Ag5Cu3 (R3m)

The starting structure is a calculated one from the Open Quantum Materials Database.

How was it computed?
We optimised the atoms and lattice with plane-wave r2SCAN in our DFT code, keeping the symmetry. For comparison we relaxed it with PBEsol (our DFT code) and the machine-learned potential PET-OMat-S.

Computing times, on virtual CPUs of a shared AMD EPYC server
Method | k-points | One run
r2SCAN (our DFT code) | 15×15×15 | 2.7 min on 4 CPUs
r2SCAN (VASP) | 15×15×15 | not given
PBEsol (our DFT code) | 15×15×15 | 2.4 min on 2 CPUs
r2SCAN+SOC (our DFT code) | 15×15×15 | 2.4 min on 8 CPUs
PET-OMat-S | n/a | under 1 s on 1 CPU
One run is the wall time to compute the 8-atom cell from scratch, at fixed geometry with those k-points, plus any analysis of its bands, orbitals and charges, which differs between methods.

The density of states is a broadened average over interpolated bands, and can be 20% or more from the value at the Fermi level itself.

Where are the atoms?
data_Ag5Cu3
_symmetry_space_group_name_H-M 'R3m'
_symmetry_Int_Tables_number 160
_cell_length_a 2.812
_cell_length_b 2.812
_cell_length_c 53.441
_cell_angle_alpha 90
_cell_angle_beta 90
_cell_angle_gamma 120
loop_
_atom_site_label
_atom_site_fract_x
_atom_site_fract_y
_atom_site_fract_z
Cu1 0 0 0.0004
Cu2 0 0 0.1159
Cu3 0 0 0.3686
Ag1 0 0 0.2477
Ag2 0 0 0.4896
Ag3 0 0 0.6267
Ag4 0 0 0.7423
Ag5 0 0 0.8687

What is known of its stability?
At 0 K, PBEsol finds no imaginary vibration at the zone centre. In r2SCAN it is unstable against its elements.

What does the calculation predict?
Property | r2SCAN | PBEsol | PET-OMat-S
Formation energy (eV/atom) | 0.103 | 0.092 | 0.087
Volume per atom (Å³) | 15.25 | 14.82 | 15.70
Bulk modulus (GPa) | n/a | 131 | 101
Density of states at E_F (states/eV per atom) | 0.27 | 0.28 | n/a
Shear modulus (GPa) | n/a | 37 | 27
Debye temperature from elasticity (K) | n/a | 260 | 225
Highest phonon at Γ (cm⁻¹) | n/a | 239 | 223

It has no band gap in r2SCAN.